Relaxed structures: WSiC2

Hydrostatic pressure was applied to WSiC2. The atoms and the lattice relaxed at each pressure.

WSiC2 (P3m1), at 4 GPa, relaxed in PBEsol (VASP):
{"group": "P3m1", "cell": {"a": 3.079, "c": 21.953}, "sites": [["C", "1a", 0, 0, 0.0694], ["C", "1a", 0, 0, 0.6146], ["C", "1b", "1/3", "2/3", 0.3402], ["C", "1b", "1/3", "2/3", 0.7286], ["C", "1b", "1/3", "2/3", 0.9564], ["C", "1c", "2/3", "1/3", 0.2041], ["C", "1c", "2/3", "1/3", 0.4761], ["C", "1c", "2/3", "1/3", 0.8428], ["Si", "1a", 0, 0, 0.9837], ["Si", "1b", "1/3", "2/3", 0.6421], ["Si", "1b", "1/3", "2/3", 0.8701], ["Si", "1c", "2/3", "1/3", 0.7563], ["W", "1a", 0, 0, 0.5197], ["W", "1b", "1/3", "2/3", 0.2493], ["W", "1c", "2/3", "1/3", 0.1139], ["W", "1c", "2/3", "1/3", 0.3847]]}

WSiC2 (P3m1), at 8 GPa, relaxed in PBEsol (VASP):
{"group": "P3m1", "cell": {"a": 3.06, "c": 21.881}, "sites": [["C", "1a", 0, 0, 0.0687], ["C", "1a", 0, 0, 0.6151], ["C", "1b", "1/3", "2/3", 0.3401], ["C", "1b", "1/3", "2/3", 0.7288], ["C", "1b", "1/3", "2/3", 0.9561], ["C", "1c", "2/3", "1/3", 0.2037], ["C", "1c", "2/3", "1/3", 0.4764], ["C", "1c", "2/3", "1/3", 0.8427], ["Si", "1a", 0, 0, 0.9833], ["Si", "1b", "1/3", "2/3", 0.6425], ["Si", "1b", "1/3", "2/3", 0.8699], ["Si", "1c", "2/3", "1/3", 0.7564], ["W", "1a", 0, 0, 0.5204], ["W", "1b", "1/3", "2/3", 0.2493], ["W", "1c", "2/3", "1/3", 0.1136], ["W", "1c", "2/3", "1/3", 0.3851]]}

WSiC2 (P3m1), at 16 GPa, relaxed in PBEsol (VASP):
{"group": "P3m1", "cell": {"a": 3.027, "c": 21.749}, "sites": [["C", "1a", 0, 0, 0.0675], ["C", "1a", 0, 0, 0.616], ["C", "1b", "1/3", "2/3", 0.3399], ["C", "1b", "1/3", "2/3", 0.7291], ["C", "1b", "1/3", "2/3", 0.9554], ["C", "1c", "2/3", "1/3", 0.2031], ["C", "1c", "2/3", "1/3", 0.4768], ["C", "1c", "2/3", "1/3", 0.8425], ["Si", "1a", 0, 0, 0.9825], ["Si", "1b", "1/3", "2/3", 0.6432], ["Si", "1b", "1/3", "2/3", 0.8697], ["Si", "1c", "2/3", "1/3", 0.7566], ["W", "1a", 0, 0, 0.5215], ["W", "1b", "1/3", "2/3", 0.2494], ["W", "1c", "2/3", "1/3", 0.113], ["W", "1c", "2/3", "1/3", 0.3858]]}
